Relaxed structures: InGa2AlO6

Biaxial strain was applied to InGa2AlO6 in the (001) plane. Positive strain is tensile. Indices refer to the conventional cell of the ordered crystal (Cm). The atoms and the rest of the lattice relaxed, so that the only stress is the imposed one.

InGa2AlO6 (Cm), -1.6% biaxial strain in the (001) plane, relaxed in PBE (VASP):
{"group": "Cm", "cell": {"a": 12.323, "b": 3.08, "c": 6.17, "beta": 104.37}, "sites": [["Al", "2a", 0.0965, 0, 0.8016], ["Ga", "2a", 0.1583, 0.5, 0.3226], ["Ga", "2a", 0.3419, 0, 0.6775], ["In", "2a", 0.3953, 0.5, 0.188], ["O", "2a", 0.0034, 0.5, 0.265], ["O", "2a", 0.0149, 0.5, 0.7613], ["O", "2a", 0.1682, 0, 0.5699], ["O", "2a", 0.1711, 0, 0.1037], ["O", "2a", 0.3228, 0.5, 0.4519], ["O", "2a", 0.3275, 0.5, 0.8586]]}

InGa2AlO6 (Cm), -0.8% biaxial strain in the (001) plane, relaxed in PBE (VASP):
{"group": "Cm", "cell": {"a": 12.422, "b": 3.105, "c": 6.111, "beta": 103.83}, "sites": [["Al", "2a", 0.0934, 0, 0.7984], ["Ga", "2a", 0.1594, 0.5, 0.3177], ["Ga", "2a", 0.3398, 0, 0.6759], ["In", "2a", 0.402, 0.5, 0.1898], ["O", "2a", 0.0061, 0.5, 0.2776], ["O", "2a", 0.0129, 0.5, 0.7602], ["O", "2a", 0.1659, 0, 0.101], ["O", "2a", 0.1696, 0, 0.5726], ["O", "2a", 0.3214, 0.5, 0.4463], ["O", "2a", 0.3296, 0.5, 0.8605]]}

InGa2AlO6 (Cm), +0.8% biaxial strain in the (001) plane, relaxed in PBE (VASP):
{"group": "Cm", "cell": {"a": 12.623, "b": 3.156, "c": 6.035, "beta": 103.72}, "sites": [["Al", "2a", 0.0896, 0, 0.794], ["Ga", "2a", 0.16, 0.5, 0.3122], ["Ga", "2a", 0.3372, 0, 0.6773], ["In", "2a", 0.4091, 0.5, 0.1965], ["O", "2a", 0.009, 0.5, 0.2837], ["O", "2a", 0.0112, 0.5, 0.7564], ["O", "2a", 0.1605, 0, 0.0983], ["O", "2a", 0.1709, 0, 0.576], ["O", "2a", 0.3193, 0.5, 0.4412], ["O", "2a", 0.3332, 0.5, 0.8643]]}

InGa2AlO6 (Cm), +1.6% biaxial strain in the (001) plane, relaxed in PBE (VASP):
{"group": "Cm", "cell": {"a": 12.723, "b": 3.181, "c": 6.008, "beta": 103.88}, "sites": [["Al", "2a", 0.4117, 0.5, 0.2076], ["Ga", "2a", 0.1638, 0.5, 0.3212], ["Ga", "2a", 0.3399, 0, 0.6897], ["In", "2a", 0.0889, 0, 0.7992], ["O", "2a", 0.1651, 0, 0.1339], ["O", "2a", 0.1816, 0, 0.5599], ["O", "2a", 0.3287, 0.5, 0.4227], ["O", "2a", 0.3411, 0.5, 0.9022], ["O", "2a", 0.4891, 0, 0.246], ["O", "2a", 0.4902, 0, 0.7177]]}

InGa2AlO6 (Cm), +1.6% biaxial strain in the (001) plane, other dimensions held, relaxed in PBE (VASP):
{"group": "Cm", "cell": {"a": 12.723, "b": 3.181, "c": 6.073, "beta": 103.87}, "sites": [["Al", "2a", 0.4111, 0.5, 0.2066], ["Ga", "2a", 0.1636, 0.5, 0.3215], ["Ga", "2a", 0.3404, 0, 0.6894], ["In", "2a", 0.0903, 0, 0.8006], ["O", "2a", 0.1637, 0, 0.1346], ["O", "2a", 0.1818, 0, 0.56], ["O", "2a", 0.3285, 0.5, 0.4216], ["O", "2a", 0.3412, 0.5, 0.9017], ["O", "2a", 0.4882, 0, 0.2459], ["O", "2a", 0.491, 0, 0.718]]}
